Relaxed structures: NaLaTi2O6

A uniaxial stress strained NaLaTi2O6 along [110]. Positive strain is tensile. The atoms and the rest of the lattice relaxed, so that the only stress is the imposed one.

NaLaTi2O6 (P4/mmm), -1.6% uniaxial strain along [110], relaxed in PBEsol (VASP):
{"group": "Cmmm", "cell": {"a": 5.359, "b": 5.469, "c": 7.829}, "sites": [["La", "2a", 0, 0, 0], ["Na", "2d", 0, 0, 0.5], ["O", "2b", 0, 0.5, 0], ["O", "2c", 0, 0.5, 0.5], ["O", "8m", 0.25, 0.25, 0.2323], ["Ti", "4l", 0, 0.5, 0.2598]]}

NaLaTi2O6 (P4/mmm), -0.8% uniaxial strain along [110], relaxed in PBEsol (VASP):
{"group": "Cmmm", "cell": {"a": 5.402, "b": 5.457, "c": 7.81}, "sites": [["La", "2a", 0, 0, 0], ["Na", "2d", 0, 0, 0.5], ["O", "2b", 0, 0.5, 0], ["O", "2c", 0, 0.5, 0.5], ["O", "8m", 0.25, 0.25, 0.2322], ["Ti", "4l", 0, 0.5, 0.2593]]}

NaLaTi2O6 (P4/mmm), +0.8% uniaxial strain along [110], relaxed in PBEsol (VASP):
{"group": "Cmmm", "cell": {"a": 5.435, "b": 5.489, "c": 7.776}, "sites": [["La", "2a", 0, 0, 0], ["Na", "2d", 0, 0, 0.5], ["O", "2b", 0, 0.5, 0], ["O", "2c", 0, 0.5, 0.5], ["O", "8m", 0.25, 0.25, 0.232], ["Ti", "4l", 0, 0.5, 0.2585]]}

NaLaTi2O6 (P4/mmm), +1.6% uniaxial strain along [110], relaxed in PBEsol (VASP):
{"group": "Cmmm", "cell": {"a": 5.424, "b": 5.533, "c": 7.76}, "sites": [["La", "2a", 0, 0, 0], ["Na", "2d", 0, 0, 0.5], ["O", "2b", 0, 0.5, 0], ["O", "2c", 0, 0.5, 0.5], ["O", "8m", 0.25, 0.25, 0.2318], ["Ti", "4l", 0, 0.5, 0.2581]]}

NaLaTi2O6 (P4/mmm), +1.6% uniaxial strain along [110], other dimensions held, relaxed in PBEsol (VASP):
{"group": "Cmmm", "cell": {"a": 5.446, "b": 5.533, "c": 7.793}, "sites": [["La", "2a", 0, 0, 0], ["Na", "2d", 0, 0, 0.5], ["O", "2b", 0, 0.5, 0], ["O", "2c", 0, 0.5, 0.5], ["O", "8m", 0.25, 0.25, 0.2316], ["Ti", "4l", 0, 0.5, 0.2581]]}
